Orthorhombic Au2CoGeS4 from first principles

This crystal was modelled from Cu2ZnGeS4 (Pmn21) by replacing Cu by Au, then replacing Zn by Co.

We optimised the atoms and lattice with plane-wave r2SCAN in VASP, keeping the symmetry. We then ran the hybrid HSE06 (VASP) on the result. For comparison we relaxed it with PBEsol (VASP).

Computing times, on virtual CPUs of a shared Intel Xeon server
Method | k-points | One run
r2SCAN (VASP) | 4×5×5 | not given
r2SCAN (GPAW) | 4×5×5 | 11 min on 8 CPUs
PBEsol (VASP) | 4×5×5 | not given
HSE06 (VASP) | 2×3×3 | not given
One run is the wall time to compute the 16-atom cell from scratch, at fixed geometry with those k-points, plus any analysis of its bands, orbitals and charges, which differs between methods.

The formation energy's elemental references include the S8 molecule. Bulk Au2CoGeS4 was computed with parallel spins. At its relaxed geometry under PBEsol, one antiparallel start ends about 15 meV per magnetic atom lower, so the moment, gap and stability given are not the ground state's. That test may not hold for r2SCAN, which finds much larger moments.

Band gap (eV): r2SCAN gives 0.21, HSE06 gives 1.36, PBEsol gives 0.00
Formation energy (eV/atom): r2SCAN gives −0.216, PBEsol gives −0.114
Spin moment per atom (μB): r2SCAN gives 0.37, HSE06 gives 0.38, PBEsol gives 0.21
Volume per atom (Å³): r2SCAN gives 21.21, PBEsol gives 19.42

The r2SCAN gap is so narrow that the bands may be crossed or inverted. The machine-learned potential PET-OMat-S disagrees on the volume per atom, giving 22.82 Å³.

At 0 K, the machine-learned potential PET-OMat-S finds no imaginary vibration in a supercell of 32 atoms.

The crystal is orthorhombic, Pmn21 (No. 31), with a = 7.462 Å, b = 7.032 Å, c = 6.466 Å. Its sites are S 2a (0, 0.609, 0.190), 2a (0, 0.351, 0.671), 4b (0.245, 0.161, 0.107); Au 4b (0.298, 0.241, 0.450); Co 2a (0, 0.652, 0.550); Ge 2a (0, 0.328, 0.015).